Relaxed structures: MnRu3

Films of MnRu3 were cut with (001) or (100) faces. Each has the bulk's composition, and bare surfaces. Indices refer to the conventional cell of the ordered crystal (Pmmn). On the hexagonal axes of the simpler crystal in which Mn and Ru aren't told apart, (001) is of the type {10-10} and (100) is of the type {0001}. The in-plane lattice was held at the bulk's, and all atoms relaxed.

The (001) surface of MnRu3 (Pmmn), 9.2 Å film, relaxed in r2SCAN (VASP):
16
Lattice="4.1807 0 0 0 5.3202 0 0 0 20.6051" pbc="T T F"
Ru 2.09 1.317 6.546
Ru 2.09 4.003 6.546
Mn 0 0 7.303
Ru 0 2.66 7.251
Ru 2.09 0 8.709
Mn 2.09 2.66 8.706
Ru 0 1.343 9.492
Ru 0 3.978 9.492
Ru 2.09 1.317 11.113
Ru 2.09 4.003 11.113
Mn 0 0 11.899
Ru 0 2.66 11.896
Mn 2.09 2.66 13.302
Ru 2.09 0 13.354
Ru 0 1.343 14.059
Ru 0 3.977 14.059

The (001) surface of MnRu3 (Pmmn), 9.2 Å film, relaxed in PBEsol (VASP):
16
Lattice="4.1628 0 0 0 5.2898 0 0 0 20.6051" pbc="T T F"
Ru 2.081 1.311 6.572
Ru 2.081 3.979 6.572
Mn 0 0 7.312
Ru 0 2.645 7.269
Ru 2.081 0 8.724
Mn 2.081 2.645 8.722
Ru 0 1.335 9.5
Ru 0 3.955 9.5
Ru 2.081 1.31 11.105
Ru 2.081 3.98 11.105
Mn 0 0 11.883
Ru 0 2.645 11.881
Ru 2.081 0 13.336
Mn 2.081 2.645 13.293
Ru 0 1.334 14.033
Ru 0 3.956 14.033

The (100) surface of MnRu3 (Pmmn), 8.3 Å film, spin-polarized, relaxed in r2SCAN (VASP) (doubtful):
16
Lattice="5.3202 0 0 0 4.6176 0 0 0 19.242" pbc="T T F"
Mn 2.66 0.77 6.27
Ru 0 0.776 6.471
Ru 1.293 3.095 6.464
Ru 4.027 3.095 6.464
Ru 1.35 1.526 8.533
Ru 3.97 1.526 8.533
Ru 2.66 3.865 8.547
Mn 0 3.878 8.568
Mn 2.66 0.74 10.674
Ru 0 0.752 10.695
Ru 1.31 3.092 10.709
Ru 4.01 3.092 10.709
Ru 1.367 1.523 12.778
Ru 3.953 1.523 12.778
Ru 2.66 3.841 12.771
Mn 0 3.848 12.972

The (100) surface of MnRu3 (Pmmn), 8.3 Å film, spin-polarized, relaxed in PBEsol (VASP):
16
Lattice="5.2898 0 0 0 4.5896 0 0 0 19.242" pbc="T T F"
Ru 0 0.749 6.546
Mn 2.645 0.76 6.538
Ru 1.299 3.075 6.549
Ru 3.991 3.075 6.549
Mn 0 3.844 8.534
Ru 1.33 1.508 8.581
Ru 3.96 1.508 8.581
Ru 2.645 3.859 8.57
Ru 0 0.73 10.672
Mn 2.645 0.746 10.708
Ru 1.315 3.081 10.661
Ru 3.975 3.081 10.661
Ru 1.346 1.515 12.693
Ru 3.944 1.515 12.693
Mn 0 3.829 12.704
Ru 2.645 3.84 12.696
